Relaxed structures: HfZrC2

Films of HfZrC2 with (11-20) faces were cut to different thicknesses. Each has the bulk's composition, and bare surfaces. Indices refer to the conventional cell of the ordered crystal (R-3m). On the cubic axes of the simpler crystal in which Zr and Hf aren't told apart, (11-20) is of the type {110}. The in-plane lattice was held at the bulk's, and all atoms relaxed.

The (11-20) surface of HfZrC2 (R-3m), 4.9 Å film, relaxed in PBEsol (GPAW):
12
Lattice="5.6823 0 0 -1.8955 5.359 0 0 0 16.2819" pbc="T T F"
Zr 2.841 0 6.594
C 0.92 1.347 6.555
Hf -0.948 2.68 6.631
C 2.867 4.012 6.555
Hf 0 0 8.141
C 3.791 1.334 8.141
Zr 1.893 2.68 8.141
C -0.004 4.025 8.141
Zr 2.841 0 9.688
C 0.92 1.347 9.727
Hf -0.948 2.68 9.651
C 2.867 4.012 9.727

The (11-20) surface of HfZrC2 (R-3m), 6.6 Å film, relaxed in PBEsol (GPAW):
16
Lattice="5.6823 0 0 -1.8955 5.359 0 0 0 17.9229" pbc="T T F"
Zr 2.841 0 6.615
C 0.921 1.353 6.627
C 2.865 4.006 6.627
Hf -0.948 2.68 6.653
C 3.792 1.329 8.033
C -0.005 4.03 8.033
Hf 0 0 8.057
Zr 1.893 2.68 8.057
Zr 2.841 0 9.866
C 0.943 1.35 9.889
Hf -0.948 2.68 9.866
C 2.844 4.009 9.889
Hf 0 0 11.27
C 3.813 1.327 11.296
Zr 1.893 2.68 11.308
C -0.026 4.032 11.296

The (11-20) surface of HfZrC2 (R-3m), 8.2 Å film, relaxed in PBEsol (GPAW):
20
Lattice="5.6823 0 0 -1.8955 5.359 0 0 0 19.5638" pbc="T T F"
Zr 2.841 0 6.614
C 0.919 1.349 6.563
C 2.868 4.01 6.563
Hf -0.948 2.68 6.652
Hf 0 0 8.125
C 3.793 1.335 8.082
Zr 1.893 2.68 8.12
C -0.006 4.024 8.082
Zr 2.841 0 9.782
C 0.932 1.337 9.782
Hf -0.948 2.68 9.782
C 2.855 4.022 9.782
Hf 0 0 11.439
Zr 1.893 2.68 11.444
C 3.793 1.335 11.482
C -0.006 4.024 11.482
Zr 2.841 0 12.95
Hf -0.948 2.68 12.912
C 0.919 1.349 13.001
C 2.868 4.01 13.001

The (11-20) surface of HfZrC2 (R-3m), 9.8 Å film, relaxed in PBEsol (GPAW):
24
Lattice="5.6823 0 0 -1.8955 5.359 0 0 0 21.2048" pbc="T T F"
Zr 2.841 0 6.625
C 0.917 1.353 6.589
C 2.87 4.006 6.589
Hf -0.948 2.68 6.662
Hf 0 0 8.107
C 3.791 1.331 8.067
Zr 1.893 2.68 8.097
C -0.004 4.028 8.067
Zr 2.841 0 9.828
C 0.933 1.337 9.811
Hf -0.948 2.68 9.832
C 2.854 4.022 9.811
Hf 0 0 11.372
C 3.802 1.343 11.394
Zr 1.893 2.68 11.377
C -0.015 4.016 11.394
Zr 2.841 0 13.107
C 0.944 1.349 13.138
Hf -0.948 2.68 13.098
C 2.843 4.01 13.138
Hf 0 0 14.543
C 3.817 1.327 14.616
Zr 1.893 2.68 14.579
C -0.031 4.032 14.616
